YScSn (I4/mmm)

YScSn was derived from YScGe (I4/mmm; itself made from LaScSi by substitution) by replacing Ge by Sn.

How was it computed?
We optimised the atoms and lattice with plane-wave PBE, keeping the symmetry. For comparison we relaxed it with the machine-learned potential PET-OMat-S and r2SCAN.

Computing times, on virtual CPUs of a shared Intel Xeon (Granite Rapids) server
Method | k-points | One run
PBE | 8×8×8 | 59 s on 1 CPU
r2SCAN | 8×8×8 | 80 s on 1 CPU
PET-OMat-S | n/a | under 1 s on 1 CPU
One run is the wall time to compute the 6-atom cell from scratch, at fixed geometry with those k-points, plus any analysis of its bands, orbitals and charges, which differs between methods.

The density of states is a broadened average over interpolated bands, and can be 20% or more from the value at the Fermi level itself.

What does the calculation predict?
Formation energy (eV/atom): PBE gives −0.664, PET-OMat-S gives −0.668, r2SCAN gives −0.774
Volume per atom (Å³): PBE gives 26.70, PET-OMat-S gives 26.69, r2SCAN gives 26.59
Bulk modulus (GPa): PBE gives 64, PET-OMat-S gives 61
Density of states at E_F (states/eV per atom): PBE gives 1.30, r2SCAN gives 1.15
Shear modulus (GPa): PBE gives 38, PET-OMat-S gives 37
Highest phonon at Γ (cm⁻¹): PBE gives 221, PET-OMat-S gives 219

It has no band gap in PBE, and the states at the Fermi level are mainly Sc d and Y d.

What is known of its stability?
At 0 K, PBE finds no imaginary vibration at the zone centre.

Where are the atoms?
The crystal is tetragonal (I4/mmm). Its primitive cell in JSON:
{"lattice_angstrom": [[0.0, -4.4476, 0.0], [-4.4476, 0.0, 0.0], [2.2238, -2.2238, -8.0973]], "species": ["Sc", "Sc", "Sn", "Sn", "Y", "Y"], "fractional": [[0.5, 0.0, 0.0], [0.0, 0.5, 0.0], [0.1309, 0.8691, 0.7382], [0.8691, 0.1309, 0.2618], [0.3269, 0.6731, 0.3463], [0.6731, 0.3269, 0.6537]]}